Crystal record: Sn2ZrSiGe4 (Cm)

This crystal was modelled from SnSiGe2 (Pm; itself made from Ge by substitution) by replacing 50% of the Si by Pb in an ordered pattern, then replacing Pb by Zr, then rearranging the Zr and Si atoms into a pattern of space group Cm.

Method
We optimised the atoms and lattice with plane-wave r2SCAN in our DFT code, keeping the symmetry. For comparison we relaxed it with PBEsol (our DFT code).

Computing times, on virtual CPUs of a shared Intel Xeon (Granite Rapids) server
Method | k-points | One run
r2SCAN (our DFT code) | 5×5×5 | 2.6 min on 8 CPUs
r2SCAN (VASP) | 5×5×5 | not given
PBEsol (our DFT code) | 5×5×5 | 4.5 min on 2 CPUs
One run is the wall time to compute the 16-atom cell from scratch, at fixed geometry with those k-points, plus any analysis of its bands, orbitals and charges, which differs between methods.

An atom moved by 1.8 Å as the cell relaxed, so its bonds may not be those that it was built with. The density of states is a broadened average over interpolated bands, and can be 20% or more from the value at the Fermi level itself.

Structure
The crystal is monoclinic (Cm). Its primitive cell in POSCAR format:
Sn2ZrSiGe4
1.0
-6.6221 4.2025 0.0885
6.6221 4.2025 -0.0885
0.0866 -4.2025 -7.2388
Zr Si Ge Sn
2 2 8 4
Direct
0.3077 0.0087 0.3164
0.5614 0.7892 0.3506
0.9548 0.3804 0.3352
0.1395 0.215 0.3545
0.6022 0.0779 0.1887
0.1108 0.5866 0.1887
0.3827 0.287 0.6697
0.8489 0.7849 0.6338
0.5663 0.0829 0.6491
0.0395 0.6022 0.6417
0.1532 0.1592 0.821
0.6618 0.6678 0.821
0.4097 0.3463 0.187
0.8407 0.7773 0.187
0.9675 0.3744 0.8277
0.4533 0.8602 0.8277

Properties
Formation energy (eV/atom): r2SCAN gives 0.076, PBEsol gives 0.057
Volume per atom (Å³): r2SCAN gives 25.18, PBEsol gives 24.73
Density of states within 0.4 eV of E_F (states/eV per atom): r2SCAN gives 0.27, PBEsol gives 0.33

It has no band gap in r2SCAN. The tight-binding model GFN1-xTB has no result, as it failed a test of convergence.

Stability
At 0 K, the machine-learned potential PET-OMAD-S finds no imaginary vibration at the zone centre. In r2SCAN it is unstable against its elements.